CuGePS (R3m)

The starting structure is a calculated one, made by putting other elements into a structure from the Materials Project or the Crystallography Open Database and relaxing it with the learned potential PET-OMat.

Structure relaxed by r2SCAN in our DFT code. Relaxed separately: the hybrid HSE06 (our DFT code), PBEsol (our DFT code) and the machine-learned potential PET-OMAD-S.

Computing times, on virtual CPUs of a shared AMD EPYC server
Method | k-points | One run
r2SCAN (our DFT code) | 12×12×12 | 82 s on 1 CPU
r2SCAN (GPAW) | 12×12×12 | not given
PBEsol (our DFT code) | 12×12×12 | 44 s on 1 CPU
rMS-RPBEl (VASP) | 12×12×12 | not given
SCAN (VASP) | 12×12×12 | not given
HSE06 (our DFT code) | 10×10×10 | 75 s on 6 CPUs
PET-OMAD-S | n/a | under 1 s on 1 CPU
One run is the wall time to compute the 4-atom cell from scratch, at fixed geometry with those k-points, plus any analysis of its bands, orbitals and charges, which differs between methods.

The formation energy's elemental references include orthorhombic P and the S8 molecule. The density of states is a broadened average over interpolated bands, and can be 20% or more from the value at the Fermi level itself.

The crystal is trigonal (R3m). Its primitive cell in JSON:
{"lattice_angstrom": [[0.0, 3.2453, -1.8737], [0.0, 0.0, -3.7473], [-6.1538, -1.0818, 1.8737]], "species": ["P", "S", "Cu", "Ge"], "fractional": [[0.1209, 0.1209, 0.3626], [0.6276, 0.6276, 0.8829], [0.0007, 0.0007, 0.002], [0.5079, 0.5079, 0.5238]]}

At 0 K, PBEsol finds no imaginary vibration at the zone centre.

Property | Method and value
Band gap (eV) | r2SCAN gives 0.04, HSE06 gives 0.65, PBEsol gives 0.00
Formation energy (eV/atom) | r2SCAN gives −0.303, HSE06 gives −0.302, PBEsol gives −0.259, PET-OMAD-S gives −0.255
Volume per atom (Å³) | r2SCAN gives 18.71, HSE06 gives 18.92, PBEsol gives 18.44, PET-OMAD-S gives 18.44
Bulk modulus (GPa) | PBEsol gives 88, PET-OMAD-S gives 85
Density of states at E_F (states/eV per atom) | PBEsol gives 0.08
Shear modulus (GPa) | PBEsol gives 41, PET-OMAD-S gives 37
Debye temperature from elasticity (K) | PBEsol gives 381, PET-OMAD-S gives 360

The r2SCAN gap is so narrow that the bands may be crossed or inverted.